Relaxed structures: Ca2MgCdN2I2

One point defect at a time was put into Ca2MgCdN2I2: Mg-on-Ca antisite; Mg-on-Cd antisite. The perfect cell has 32 atoms. Its lattice was held, and the atoms relaxed.

A neutral Mg-on-Ca antisite in Ca2MgCdN2I2 (Cmm2), 32-atom cell, relaxed in PBEsol (Quantum ESPRESSO):
32
Lattice="-7.6193 6.6874 0 -7.6193 -6.6874 0 0 -6.6874 7.97" pbc="T T T"
N -13.204 -1.554 0.003
N -5.599 -1.556 0
Mg -11.423 -0.541 0.012
N -2.028 -1.633 0.129
Mg -3.804 -0.588 0.073
Cd -7.619 5.795 0.064
I -7.609 -5.089 1.957
Ca -13.354 -2.685 1.997
Ca -9.524 -2.668 1.993
Ca -5.694 -2.685 1.988
Mg -1.905 -2.495 1.993
I -3.82 1.598 2.028
I -11.344 1.709 2.019
I -7.705 1.709 1.966
N -9.401 -8.32 3.856
Mg -7.625 -7.275 3.912
Cd -3.81 -0.892 3.921
N -5.83 -8.243 3.985
N -9.402 -1.573 4.022
N -5.844 -1.555 3.982
Cd -11.425 -0.848 3.988
Mg -7.625 -0.541 3.973
Ca -9.527 -9.384 5.916
I -11.43 -5.112 5.947
I -7.617 -5.119 5.944
Ca -5.715 -9.365 5.978
I -3.812 -5.119 6.011
Ca -9.522 -2.697 6.04
Ca -5.715 -2.675 5.978
I -7.619 1.576 6.008
N -9.646 -8.26 7.933
Cd -7.623 -7.536 7.967

A neutral Mg-on-Cd antisite in Ca2MgCdN2I2 (Cmm2), 32-atom cell, relaxed in PBEsol (Quantum ESPRESSO):
{"group": "Fmm2", "cell": {"a": 15.239, "b": 15.94, "c": 13.375}, "sites": [["Ca", "16e", 0.123, 0.1227, 0.1994], ["Ca", "16e", 0.126, 0.1252, 0.7007], ["Cd", "4a", 0, 0, 0.566], ["Cd", "8b", 0.25, 0.25, 0.0655], ["I", "8c", 0, 0.1242, 0.3827], ["I", "8c", 0, 0.1243, 0.8825], ["I", "16e", 0.2492, 0.1257, 0.3809], ["Mg", "4a", 0, 0, 0.0464], ["Mg", "8c", 0, 0.2489, 0.5431], ["Mg", "8d", 0.2448, 0, 0.0442], ["N", "8d", 0.1227, 0, 0.1114], ["N", "8d", 0.135, 0, 0.6169], ["N", "16e", 0.1169, 0.2495, 0.1178]]}
